Relaxed structures: Ag2SiS3

A uniaxial stress strained Ag2SiS3 along [010]. Positive strain is tensile. The atoms and the rest of the lattice relaxed, so that the only stress is the imposed one.

Ag2SiS3 (P21/c), +1% uniaxial strain along [010], relaxed in r2SCAN (VASP):
{"group": "P2_1/c", "cell": {"a": 6.603, "b": 6.715, "c": 13.186, "beta": 118.16}, "sites": [["Ag", "4e", 0.01, 0.6077, 0.8928], ["Ag", "4e", 0.2577, 0.0294, 0.2541], ["S", "4e", 0.0575, 0.2496, 0.3485], ["S", "4e", 0.3461, 0.6683, 0.5195], ["S", "4e", 0.3911, 0.2056, 0.6508], ["Si", "4e", 0.3444, 0.1541, 0.9996]]}

Ag2SiS3 (P21/c), +1% uniaxial strain along [010], relaxed in PBEsol (VASP):
{"group": "P2_1/c", "cell": {"a": 6.471, "b": 6.603, "c": 13.018, "beta": 117.62}, "sites": [["Ag", "4e", 0.0128, 0.6125, 0.8921], ["Ag", "4e", 0.2552, 0.0336, 0.2556], ["S", "4e", 0.0492, 0.2485, 0.3481], ["S", "4e", 0.3449, 0.6724, 0.5231], ["S", "4e", 0.3944, 0.2015, 0.6547], ["Si", "4e", 0.3432, 0.1558, 0.0005]]}

Ag2SiS3 (P21/c), +2% uniaxial strain along [010], relaxed in r2SCAN (VASP):
{"group": "P2_1/c", "cell": {"a": 6.578, "b": 6.782, "c": 13.141, "beta": 118.2}, "sites": [["Ag", "4e", 0.0102, 0.6058, 0.8924], ["Ag", "4e", 0.2598, 0.0279, 0.2559], ["S", "4e", 0.057, 0.2487, 0.3482], ["S", "4e", 0.344, 0.6661, 0.5186], ["S", "4e", 0.3912, 0.2084, 0.6515], ["Si", "4e", 0.3443, 0.1535, 0.9995]]}

Ag2SiS3 (P21/c), +2% uniaxial strain along [010], relaxed in PBEsol (VASP):
{"group": "P2_1/c", "cell": {"a": 6.452, "b": 6.669, "c": 12.975, "beta": 117.75}, "sites": [["Ag", "4e", 0.0123, 0.6117, 0.8915], ["Ag", "4e", 0.2563, 0.0324, 0.2569], ["S", "4e", 0.0483, 0.247, 0.348], ["S", "4e", 0.343, 0.6701, 0.5222], ["S", "4e", 0.3953, 0.2043, 0.6557], ["Si", "4e", 0.3432, 0.1553, 0.0005]]}

Ag2SiS3 (P21/c), +3% uniaxial strain along [010], relaxed in r2SCAN (VASP):
{"group": "P2_1/c", "cell": {"a": 6.554, "b": 6.848, "c": 13.097, "beta": 118.24}, "sites": [["Ag", "4e", 0.0104, 0.6034, 0.8924], ["Ag", "4e", 0.2624, 0.0258, 0.2579], ["S", "4e", 0.0569, 0.2477, 0.3478], ["S", "4e", 0.3418, 0.6639, 0.5176], ["S", "4e", 0.3908, 0.2114, 0.6522], ["Si", "4e", 0.3442, 0.1529, 0.9994]]}

Ag2SiS3 (P21/c), +3% uniaxial strain along [010], relaxed in PBEsol (VASP):
{"group": "P2_1/c", "cell": {"a": 6.431, "b": 6.734, "c": 12.934, "beta": 117.86}, "sites": [["Ag", "4e", 0.0121, 0.6105, 0.8911], ["Ag", "4e", 0.2581, 0.0311, 0.2584], ["S", "4e", 0.0476, 0.2456, 0.3477], ["S", "4e", 0.3409, 0.6678, 0.5212], ["S", "4e", 0.3958, 0.2071, 0.6566], ["Si", "4e", 0.3432, 0.1549, 0.0004]]}

Ag2SiS3 (P21/c), +3% uniaxial strain along [010], other dimensions held, relaxed in r2SCAN (VASP):
{"group": "P2_1/c", "cell": {"a": 6.628, "b": 6.848, "c": 13.23, "beta": 118.09}, "sites": [["Ag", "4e", 0.0084, 0.6041, 0.8918], ["Ag", "4e", 0.2614, 0.019, 0.2557], ["S", "4e", 0.0636, 0.2457, 0.3485], ["S", "4e", 0.3413, 0.6643, 0.5151], ["S", "4e", 0.3875, 0.2138, 0.651], ["Si", "4e", 0.3449, 0.153, 0.9993]]}

Ag2SiS3 (P21/c), +3% uniaxial strain along [010], other dimensions held, relaxed in PBEsol (VASP):
{"group": "P2_1/c", "cell": {"a": 6.492, "b": 6.734, "c": 13.069, "beta": 117.52}, "sites": [["Ag", "4e", 0.0114, 0.6116, 0.8908], ["Ag", "4e", 0.2576, 0.0241, 0.2565], ["S", "4e", 0.0549, 0.2436, 0.3486], ["S", "4e", 0.3399, 0.6681, 0.5188], ["S", "4e", 0.3919, 0.2092, 0.6552], ["Si", "4e", 0.3437, 0.1552, 0.0004]]}
